Relaxed structures: Sr2TiRuO6

Biaxial strain was applied to Sr2TiRuO6 in the (100) plane. Positive strain is tensile. The atoms and the rest of the lattice relaxed, so that the only stress is the imposed one.

Sr2TiRuO6 (P4/mmm), spin-polarized, unstable to distortion according to a learned potential, relaxed in r2SCAN (VASP):
{"group": "P4/mmm", "cell": {"a": 3.922, "c": 7.866}, "sites": [["O", "2e", 0, 0.5, 0.5], ["O", "2f", 0, 0.5, 0], ["O", "2g", 0, 0, 0.2535], ["Ru", "1a", 0, 0, 0], ["Sr", "2h", 0.5, 0.5, 0.2533], ["Ti", "1b", 0, 0, 0.5]]}

Sr2TiRuO6 (P4/mmm), +1.2% biaxial strain in the (100) plane, spin-polarized, relaxed in r2SCAN (VASP):
{"group": "Pmmm", "cell": {"a": 3.897, "b": 3.969, "c": 7.961}, "sites": [["O", "1b", 0.5, 0, 0], ["O", "1d", 0.5, 0, 0.5], ["O", "1e", 0, 0.5, 0], ["O", "1g", 0, 0.5, 0.5], ["O", "2q", 0, 0, 0.2535], ["Ru", "1a", 0, 0, 0], ["Sr", "2t", 0.5, 0.5, 0.2534], ["Ti", "1c", 0, 0, 0.5]]}

Sr2TiRuO6 (P4/mmm), +1.2% biaxial strain in the (100) plane, spin-polarized, relaxed in PBEsol (VASP) (doubtful):
{"group": "Pmmm", "cell": {"a": 3.847, "b": 3.93, "c": 7.935}, "sites": [["O", "1b", 0.5, 0, 0], ["O", "1d", 0.5, 0, 0.5], ["O", "1e", 0, 0.5, 0], ["O", "1g", 0, 0.5, 0.5], ["O", "2q", 0, 0, 0.2536], ["Ru", "1a", 0, 0, 0], ["Sr", "2t", 0.5, 0.5, 0.2545], ["Ti", "1c", 0, 0, 0.5]]}

Sr2TiRuO6 (P4/mmm), +2.4% biaxial strain in the (100) plane, spin-polarized, relaxed in r2SCAN (VASP):
{"group": "Pmmm", "cell": {"a": 3.874, "b": 4.016, "c": 8.055}, "sites": [["O", "1b", 0.5, 0, 0], ["O", "1d", 0.5, 0, 0.5], ["O", "1e", 0, 0.5, 0], ["O", "1g", 0, 0.5, 0.5], ["O", "2q", 0, 0, 0.2536], ["Ru", "1a", 0, 0, 0], ["Sr", "2t", 0.5, 0.5, 0.2534], ["Ti", "1c", 0, 0, 0.5]]}

Sr2TiRuO6 (P4/mmm), +2.4% biaxial strain in the (100) plane, spin-polarized, relaxed in PBEsol (VASP) (doubtful):
{"group": "Pmmm", "cell": {"a": 3.816, "b": 3.977, "c": 8.029}, "sites": [["O", "1b", 0.5, 0, 0], ["O", "1d", 0.5, 0, 0.5], ["O", "1e", 0, 0.5, 0], ["O", "1g", 0, 0.5, 0.5], ["O", "2q", 0, 0, 0.2536], ["Ru", "1a", 0, 0, 0], ["Sr", "2t", 0.5, 0.5, 0.2545], ["Ti", "1c", 0, 0, 0.5]]}

Sr2TiRuO6 (P4/mmm), +3.6% biaxial strain in the (100) plane, spin-polarized, relaxed in r2SCAN (VASP):
{"group": "Pmmm", "cell": {"a": 3.854, "b": 4.063, "c": 8.15}, "sites": [["O", "1b", 0.5, 0, 0], ["O", "1d", 0.5, 0, 0.5], ["O", "1e", 0, 0.5, 0], ["O", "1g", 0, 0.5, 0.5], ["O", "2q", 0, 0, 0.2536], ["Ru", "1a", 0, 0, 0], ["Sr", "2t", 0.5, 0.5, 0.2533], ["Ti", "1c", 0, 0, 0.5]]}

Sr2TiRuO6 (P4/mmm), +3.6% biaxial strain in the (100) plane, spin-polarized, relaxed in PBEsol (VASP) (doubtful):
{"group": "Pmmm", "cell": {"a": 3.789, "b": 4.024, "c": 8.123}, "sites": [["O", "1b", 0.5, 0, 0], ["O", "1d", 0.5, 0, 0.5], ["O", "1e", 0, 0.5, 0], ["O", "1g", 0, 0.5, 0.5], ["O", "2q", 0, 0, 0.2536], ["Ru", "1a", 0, 0, 0], ["Sr", "2t", 0.5, 0.5, 0.2546], ["Ti", "1c", 0, 0, 0.5]]}

Sr2TiRuO6 (P4/mmm), +3.6% biaxial strain in the (100) plane, other dimensions held, spin-polarized, relaxed in r2SCAN (VASP):
{"group": "Pmmm", "cell": {"a": 3.922, "b": 4.063, "c": 8.15}, "sites": [["O", "1b", 0.5, 0, 0], ["O", "1d", 0.5, 0, 0.5], ["O", "1e", 0, 0.5, 0], ["O", "1g", 0, 0.5, 0.5], ["O", "2q", 0, 0, 0.2537], ["Ru", "1a", 0, 0, 0], ["Sr", "2t", 0.5, 0.5, 0.2537], ["Ti", "1c", 0, 0, 0.5]]}

Sr2TiRuO6 (P4/mmm), +3.6% biaxial strain in the (100) plane, other dimensions held, spin-polarized, relaxed in PBEsol (VASP) (doubtful):
{"group": "Pmmm", "cell": {"a": 3.884, "b": 4.024, "c": 8.123}, "sites": [["O", "1b", 0.5, 0, 0], ["O", "1d", 0.5, 0, 0.5], ["O", "1e", 0, 0.5, 0], ["O", "1g", 0, 0.5, 0.5], ["O", "2q", 0, 0, 0.2538], ["Ru", "1a", 0, 0, 0], ["Sr", "2t", 0.5, 0.5, 0.2549], ["Ti", "1c", 0, 0, 0.5]]}
